Relaxed structures: Mn2V2O7

One point defect at a time was put into Mn2V2O7: O vacancy (3-fold site); Mn vacancy; Mn interstitial. The perfect cell has 33 atoms. Its lattice was held, and the atoms relaxed.

A neutral O vacancy (3-fold site) in Mn2V2O7 (C2/m), 33-atom cell, spin-polarized, relaxed in PBEsol:
32
Lattice="5.2468 0 4.9115 4.1167 -4.3144 -4.9079 4.1167 4.3144 -4.9079" pbc="T T T"
O 8.398 -0.009 -8.59
V 9.175 -0.212 -6.965
O 7.293 0.277 -6.308
O 6.022 -2.799 -5.894
O 5.946 2.894 -5.767
Mn 7.236 -1.586 -4.85
Mn 7.062 1.643 -4.774
O 5.359 -1.497 -3.853
O 5.212 1.411 -3.87
O 7.475 0.045 -3.571
V 11.586 0.054 -2.968
V 5.209 -0.046 -2.916
O 6.755 4.169 -2.535
O 3.583 -0.119 -2.373
O 9.945 0.091 -2.337
V 1.89 0.015 -1.857
V 8.247 0.055 -1.937
O 6.059 -0.036 -1.336
O 8.194 -1.398 -0.964
O 8.096 1.512 -1.001
O 4.961 2.754 -0.976
Mn 9.371 -2.7 -0.039
Mn 6.372 -1.497 0.02
Mn 6.228 1.615 0.038
Mn 9.272 2.718 0
O 4.462 -1.53 0.744
O 7.421 -2.879 0.883
O 4.324 1.43 1.018
O 7.429 2.871 1.046
O 6.452 0.024 1.374
V 4.319 -0.075 1.841
O 5.054 -0.013 3.495

A neutral Mn vacancy in Mn2V2O7 (C2/m), 33-atom cell, spin-polarized, relaxed in PBEsol:
{"group": "C2", "cell": {"a": 12.812, "b": 8.629, "c": 7.187, "beta": 93.12}, "sites": [["Mn", "2a", 0, 0.843, 0], ["Mn", "4c", 0.1581, 0.9756, 0.3382], ["Mn", "4c", 0.1733, 0.3392, 0.3489], ["O", "2b", 0, 0.6791, 0.5], ["O", "4c", 0.0029, 0.008, 0.2059], ["O", "4c", 0.0312, 0.3296, 0.2732], ["O", "4c", 0.0835, 0.6804, 0.8606], ["O", "4c", 0.1155, 0.1406, 0.5139], ["O", "4c", 0.1485, 0.8217, 0.1412], ["O", "4c", 0.1538, 0.2261, 0.8811], ["O", "4c", 0.1657, 0.4841, 0.5524], ["O", "4c", 0.1836, 0.8252, 0.5436], ["O", "4c", 0.1998, 0.5045, 0.1404], ["O", "4c", 0.2282, 0.1566, 0.209], ["V", "4c", 0.0544, 0.1775, 0.7224], ["V", "4c", 0.1196, 0.6597, 0.6303], ["V", "4c", 0.216, 0.6697, 0.0325]]}

A neutral Mn interstitial in Mn2V2O7 (C2/m), 33-atom cell, spin-polarized, relaxed in PBEsol:
34
Lattice="5.2468 0 4.9115 4.1167 -4.3144 -4.9079 4.1167 4.3144 -4.9079" pbc="T T T"
O 8.381 0.01 -8.472
V 9.011 -0.002 -6.735
O 7.057 -0.073 -6.299
O 5.986 2.741 -6.203
O 6.054 -2.882 -5.813
O 8.95 1.505 -5.692
Mn 4.223 -2.709 -4.921
Mn 7.258 -1.596 -4.911
Mn 7.135 1.663 -4.911
O 5.374 1.556 -3.99
O 5.318 -1.419 -3.927
O 7.438 0.049 -3.639
O 8.129 2.913 -3.581
V 11.642 -0.066 -3.108
Mn 10.013 2.276 -3.144
V 5.354 0.054 -3.036
O 9.928 0.365 -2.586
O 3.687 0.138 -2.457
O 6.634 -3.716 -2.291
V 2.038 0.067 -1.969
V 8.259 0.058 -2.024
O 6.185 -0.149 -1.414
O 8.456 -1.527 -1.303
O 5.185 2.82 -1.075
Mn 6.603 -2.103 -1.011
O 8.138 1.434 -0.958
Mn 6.247 1.449 -0.029
Mn 9.325 2.711 -0.005
O 7.456 -2.859 0.703
O 4.384 1.467 0.902
O 7.387 2.729 1.058
O 6.409 -0.066 1.383
V 4.127 0.178 2.039
O 5.011 0.011 3.593
